Relaxed structures: Na2Cu2CrTe4

Films of Na2Cu2CrTe4 with (010) faces were cut to different thicknesses. Each has the bulk's composition, and bare surfaces. Indices refer to the conventional cell of the ordered crystal (C2/m). The in-plane lattice was held at the bulk's, and all atoms relaxed.

Na2Cu2CrTe4 (C2/m), spin-polarized, relaxed in r2SCAN+rVV10:
{"group": "C2/m", "cell": {"a": 15.227, "b": 3.99, "c": 7.747, "beta": 113.25}, "sites": [["Cr", "2a", 0, 0, 0], ["Cu", "4i", 0.1935, 0.5, 0.9859], ["Na", "4i", 0.1309, 0, 0.5709], ["Te", "4i", 0.0123, 0.5, 0.7632], ["Te", "4i", 0.1976, 0, 0.2034]]}

The (010) surface of Na2Cu2CrTe4 (C2/m), 4.0 Å film, spin-polarized, relaxed in r2SCAN:
18
Lattice="14.1989 0.0871 0 -1.0375 7.7592 0 0 0 14.9755" pbc="T T F"
Te 0.328 2.035 5.344
Te 12.833 5.811 5.344
Te 4.259 3.868 6.64
Te 8.903 3.978 6.64
Cu 2.361 2.053 6.734
Na 11.863 2.869 6.666
Na 1.298 4.977 6.666
Cu 10.8 5.793 6.734
Cr 0 0 6.92
Cr 6.581 3.923 8.055
Cu 4.22 1.87 8.241
Cu 8.942 5.977 8.241
Te 2.322 0.055 8.335
Na 8.917 1.141 8.31
Na 4.245 6.705 8.31
Te 10.839 7.791 8.335
Te 6.253 1.888 9.632
Te 6.909 5.959 9.632

The (010) surface of Na2Cu2CrTe4 (C2/m), 4.0 Å film, spin-polarized, relaxed in PBEsol:
18
Lattice="14.0848 0.0034 0 -1.074 7.61 0 0 0 14.9755" pbc="T T F"
Te 0.284 1.972 5.377
Te 12.727 5.642 5.377
Te 4.253 3.762 6.609
Te 8.758 3.851 6.609
Cu 2.32 1.991 6.742
Na 11.751 2.758 6.734
Na 1.26 4.855 6.734
Cu 10.691 5.622 6.742
Cr 0 0 6.952
Cr 6.505 3.807 8.023
Na 8.839 1.052 8.241
Cu 4.185 1.815 8.233
Cu 8.825 5.798 8.233
Na 4.172 6.562 8.241
Te 2.252 0.045 8.366
Te 10.758 7.569 8.366
Te 6.221 1.835 9.599
Te 6.79 5.779 9.599

The (010) surface of Na2Cu2CrTe4 (C2/m), 5.9 Å film, spin-polarized, relaxed in r2SCAN:
27
Lattice="14.1989 0.0871 0 -1.0375 7.7592 0 0 0 16.9509" pbc="T T F"
Te 0.181 1.391 6.089
Te 3.963 3.594 6.081
Te 9.198 4.253 6.081
Te 12.98 6.455 6.089
Na 9.163 1.119 6.521
Na 3.998 6.727 6.521
Cu 2.555 1.663 6.946
Cr 6.581 3.923 6.897
Cu 10.606 6.184 6.946
Cr 0 0 8.475
Te 11.378 0.43 8.475
Te 6.733 1.74 8.475
Cu 4.316 2.623 8.475
Na 11.356 3.543 8.475
Na 1.806 4.304 8.475
Cu 8.845 5.224 8.475
Te 6.428 6.106 8.475
Te 1.784 7.416 8.475
Cu 2.555 1.663 10.005
Cu 10.606 6.184 10.005
Cr 6.581 3.923 10.054
Na 9.163 1.119 10.43
Na 3.998 6.727 10.43
Te 0.181 1.391 10.862
Te 3.963 3.594 10.87
Te 9.198 4.253 10.87
Te 12.98 6.455 10.862

The (010) surface of Na2Cu2CrTe4 (C2/m), 5.9 Å film, spin-polarized, relaxed in PBEsol:
27
Lattice="14.0848 0.0034 0 -1.074 7.61 0 0 0 16.9509" pbc="T T F"
Te 0.187 1.397 6.149
Te 3.97 3.513 6.068
Te 9.041 4.1 6.068
Te 12.824 6.216 6.149
Na 9.091 0.974 6.526
Na 3.92 6.64 6.526
Cu 2.546 1.638 7.001
Cr 6.505 3.807 6.96
Cu 10.465 5.976 7.001
Cr 0 0 8.475
Te 11.322 0.392 8.475
Te 6.649 1.629 8.475
Cu 4.311 2.679 8.475
Na 11.342 3.467 8.475
Na 1.669 4.146 8.475
Cu 8.7 4.934 8.475
Te 6.361 5.984 8.475
Te 1.689 7.222 8.475
Cu 2.546 1.638 9.95
Cu 10.465 5.976 9.95
Cr 6.505 3.807 9.991
Na 9.091 0.974 10.425
Na 3.92 6.64 10.425
Te 0.187 1.397 10.802
Te 12.824 6.216 10.802
Te 3.97 3.513 10.883
Te 9.041 4.1 10.883

The (010) surface of Na2Cu2CrTe4 (C2/m), 7.9 Å film, spin-polarized, relaxed in r2SCAN:
36
Lattice="14.1989 0.0871 0 -1.0375 7.7592 0 0 0 18.9264" pbc="T T F"
Te 0.076 1.399 5.871
Te 13.085 6.447 5.871
Te 4.065 3.648 6.122
Te 9.097 4.198 6.122
Cu 2.436 1.762 6.646
Cu 10.725 6.084 6.646
Na 8.981 1.153 6.819
Na 4.181 6.694 6.819
Cr 6.581 3.923 7.155
Na 11.585 3.423 8.195
Na 1.576 4.423 8.195
Cr 0 0 8.287
Te 11.359 0.141 8.403
Te 1.802 7.706 8.403
Cu 4.085 2.329 8.452
Cu 9.077 5.517 8.452
Te 6.619 1.84 8.826
Te 6.543 6.006 8.826
Te -0.038 2.083 10.101
Te 13.199 5.763 10.101
Cu 2.496 1.594 10.474
Te 9.42 3.87 10.523
Te 3.741 3.977 10.523
Cu 10.665 6.252 10.474
Cr 6.581 3.923 10.64
Na 9.194 0.587 10.731
Na 3.967 7.259 10.731
Cr 0 0 11.771
Na 11.799 2.857 12.107
Na 1.362 4.989 12.107
Cu 4.145 2.161 12.28
Cu 9.017 5.685 12.28
Te 2.516 0.275 12.804
Te 10.645 7.572 12.804
Te 6.505 2.524 13.055
Te 6.657 5.323 13.055

The (010) surface of Na2Cu2CrTe4 (C2/m), 7.9 Å film, spin-polarized, relaxed in PBEsol:
36
Lattice="14.0848 0.0034 0 -1.074 7.61 0 0 0 18.9264" pbc="T T F"
Te 0.014 1.519 6.053
Te 4.162 3.48 6.107
Te 8.849 4.134 6.107
Te 12.996 6.095 6.053
Cu 2.389 1.737 6.716
Cu 10.622 5.876 6.716
Na 8.916 1.079 6.831
Na 4.095 6.534 6.831
Cr 6.505 3.807 7.252
Na 11.575 3.338 8.003
Na 1.436 4.276 8.003
Cr 0 0 8.287
Te 11.281 0.093 8.445
Te 1.73 7.52 8.445
Cu 4.067 2.26 8.461
Cu 8.943 5.354 8.461
Te 6.563 1.768 8.844
Te 6.448 5.846 8.844
Te -0.058 2.039 10.082
Te 13.069 5.574 10.082
Cu 2.438 1.547 10.465
Te 9.309 3.717 10.481
Te 3.701 3.896 10.481
Cu 10.573 6.066 10.465
Cr 6.505 3.807 10.639
Na 9.015 0.472 10.924
Na 3.996 7.141 10.924
Cr 0 0 11.674
Na 11.675 2.731 12.095
Na 1.336 4.882 12.095
Cu 4.117 2.07 12.21
Cu 8.894 5.544 12.21
Te 2.344 0.327 12.819
Te 10.667 7.286 12.819
Te 6.491 2.288 12.874
Te 6.52 5.325 12.874

The (010) surface of Na2Cu2CrTe4 (C2/m), 7.9 Å film, spin-polarized, relaxed in r2SCAN+rVV10:
36
Lattice="14.0954 0.1053 0 -1.0195 7.6838 0 0 0 18.9264" pbc="T T F"
Te 0.059 1.402 5.897
Te 13.017 6.387 5.897
Te 4.035 3.628 6.126
Te 9.041 4.161 6.126
Cu 2.411 1.752 6.67
Cu 10.664 6.038 6.67
Na 8.916 1.109 6.787
Na 4.159 6.68 6.787
Cr 6.538 3.895 7.157
Na 11.525 3.4 8.178
Na 1.551 4.389 8.178
Cr 0 0 8.303
Te 11.271 0.167 8.417
Te 1.805 7.622 8.417
Cu 4.063 2.316 8.457
Cu 9.013 5.473 8.457
Te 6.586 1.819 8.82
Te 6.49 5.97 8.82
Te -0.048 2.076 10.107
Te 13.124 5.713 10.107
Cu 2.475 1.578 10.469
Te 9.362 3.832 10.509
Te 3.714 3.957 10.509
Cu 10.601 6.211 10.469
Cr 6.538 3.895 10.624
Na 9.109 0.6 10.748
Na 3.967 7.189 10.748
Cr 0 0 11.77
Na 11.717 2.891 12.14
Na 1.359 4.898 12.14
Cu 4.126 2.143 12.257
Cu 8.949 5.646 12.257
Te 2.503 0.266 12.8
Te 10.573 7.523 12.8
Te 6.479 2.492 13.029
Te 6.597 5.297 13.029
